Relaxed structures: NaZnCO3F

Hydrostatic pressure was applied to NaZnCO3F. The atoms and the lattice relaxed at each pressure.

NaZnCO3F (P-6m2), unstable to distortion according to a learned potential, relaxed in LDA (GPAW):
{"group": "P-6m2", "cell": {"a": 4.795, "c": 3.722}, "sites": [["C", "1b", 0, 0, 0.5], ["F", "1c", "1/3", "2/3", 0], ["Na", "1e", "2/3", "1/3", 0], ["O", "3k", 0.3073, 0.1536, 0.5], ["Zn", "1d", "1/3", "2/3", 0.5]]}

NaZnCO3F (P-6m2), unstable to distortion according to a learned potential, relaxed in vdW-DF-cx (VASP):
{"group": "P-6m2", "cell": {"a": 4.9, "c": 3.838}, "sites": [["C", "1b", 0, 0, 0.5], ["F", "1c", "1/3", "2/3", 0], ["Na", "1e", "2/3", "1/3", 0], ["O", "3k", 0.3044, 0.1522, 0.5], ["Zn", "1d", "1/3", "2/3", 0.5]]}

NaZnCO3F (P-6m2), unstable to distortion according to a learned potential, relaxed in PBE (SIESTA):
{"group": "P-6m2", "cell": {"a": 4.943, "c": 3.893}, "sites": [["C", "1b", 0, 0, 0.5], ["F", "1c", "1/3", "2/3", 0], ["Na", "1e", "2/3", "1/3", 0], ["O", "3k", 0.3037, 0.1519, 0.5], ["Zn", "1d", "1/3", "2/3", 0.5]]}

NaZnCO3F (P-6m2), at 2 GPa, relaxed in r2SCAN (VASP):
{"group": "P-6m2", "cell": {"a": 4.838, "c": 3.778}, "sites": [["C", "1b", 0, 0, 0.5], ["F", "1c", "1/3", "2/3", 0], ["Na", "1e", "2/3", "1/3", 0], ["O", "3k", 0.3061, 0.1531, 0.5], ["Zn", "1d", "1/3", "2/3", 0.5]]}

NaZnCO3F (P-6m2), at 2 GPa, relaxed in LDA (GPAW):
{"group": "P-6m2", "cell": {"a": 4.764, "c": 3.7}, "sites": [["C", "1b", 0, 0, 0.5], ["F", "1c", "1/3", "2/3", 0], ["Na", "1e", "2/3", "1/3", 0], ["O", "3k", 0.3088, 0.1544, 0.5], ["Zn", "1d", "1/3", "2/3", 0.5]]}

NaZnCO3F (P-6m2), at 2 GPa, relaxed in vdW-DF-cx (VASP):
{"group": "P-6m2", "cell": {"a": 4.86, "c": 3.81}, "sites": [["C", "1b", 0, 0, 0.5], ["F", "1c", "1/3", "2/3", 0], ["Na", "1e", "2/3", "1/3", 0], ["O", "3k", 0.3064, 0.1532, 0.5], ["Zn", "1d", "1/3", "2/3", 0.5]]}

NaZnCO3F (P-6m2), at 2 GPa, relaxed in PBE (SIESTA):
{"group": "P-6m2", "cell": {"a": 4.902, "c": 3.858}, "sites": [["C", "1b", 0, 0, 0.5], ["F", "1c", "1/3", "2/3", 0], ["Na", "1e", "2/3", "1/3", 0], ["O", "3k", 0.3057, 0.1528, 0.5], ["Zn", "1d", "1/3", "2/3", 0.5]]}

NaZnCO3F (P-6m2), at 4 GPa, relaxed in r2SCAN (VASP):
{"group": "P-6m2", "cell": {"a": 4.806, "c": 3.755}, "sites": [["C", "1b", 0, 0, 0.5], ["F", "1c", "1/3", "2/3", 0], ["Na", "1e", "2/3", "1/3", 0], ["O", "3k", 0.3077, 0.1539, 0.5], ["Zn", "1d", "1/3", "2/3", 0.5]]}

NaZnCO3F (P-6m2), at 4 GPa, relaxed in LDA (GPAW):
{"group": "P-6m2", "cell": {"a": 4.736, "c": 3.679}, "sites": [["C", "1b", 0, 0, 0.5], ["F", "1c", "1/3", "2/3", 0], ["Na", "1e", "2/3", "1/3", 0], ["O", "3k", 0.3102, 0.1551, 0.5], ["Zn", "1d", "1/3", "2/3", 0.5]]}

NaZnCO3F (P-6m2), at 4 GPa, relaxed in vdW-DF-cx (VASP):
{"group": "P-6m2", "cell": {"a": 4.826, "c": 3.785}, "sites": [["C", "1b", 0, 0, 0.5], ["F", "1c", "1/3", "2/3", 0], ["Na", "1e", "2/3", "1/3", 0], ["O", "3k", 0.3081, 0.154, 0.5], ["Zn", "1d", "1/3", "2/3", 0.5]]}

NaZnCO3F (P-6m2), at 4 GPa, relaxed in PBE (SIESTA):
{"group": "P-6m2", "cell": {"a": 4.863, "c": 3.834}, "sites": [["C", "1b", 0, 0, 0.5], ["F", "1c", "1/3", "2/3", 0], ["Na", "1e", "2/3", "1/3", 0], ["O", "3k", 0.3076, 0.1538, 0.5], ["Zn", "1d", "1/3", "2/3", 0.5]]}

NaZnCO3F (P-6m2), at 6 GPa, relaxed in r2SCAN (VASP):
{"group": "P-6m2", "cell": {"a": 4.776, "c": 3.734}, "sites": [["C", "1b", 0, 0, 0.5], ["F", "1c", "1/3", "2/3", 0], ["Na", "1e", "2/3", "1/3", 0], ["O", "3k", 0.3092, 0.1546, 0.5], ["Zn", "1d", "1/3", "2/3", 0.5]]}

NaZnCO3F (P-6m2), at 6 GPa, relaxed in LDA (GPAW):
{"group": "P-6m2", "cell": {"a": 4.71, "c": 3.66}, "sites": [["C", "1b", 0, 0, 0.5], ["F", "1c", "1/3", "2/3", 0], ["Na", "1e", "2/3", "1/3", 0], ["O", "3k", 0.3115, 0.1557, 0.5], ["Zn", "1d", "1/3", "2/3", 0.5]]}

NaZnCO3F (P-6m2), at 6 GPa, relaxed in vdW-DF-cx (VASP):
{"group": "P-6m2", "cell": {"a": 4.794, "c": 3.762}, "sites": [["C", "1b", 0, 0, 0.5], ["F", "1c", "1/3", "2/3", 0], ["Na", "1e", "2/3", "1/3", 0], ["O", "3k", 0.3096, 0.1548, 0.5], ["Zn", "1d", "1/3", "2/3", 0.5]]}

NaZnCO3F (P-6m2), at 6 GPa, relaxed in PBE (SIESTA):
{"group": "P-6m2", "cell": {"a": 4.829, "c": 3.811}, "sites": [["C", "1b", 0, 0, 0.5], ["F", "1c", "1/3", "2/3", 0], ["Na", "1e", "2/3", "1/3", 0], ["O", "3k", 0.3092, 0.1546, 0.5], ["Zn", "1d", "1/3", "2/3", 0.5]]}
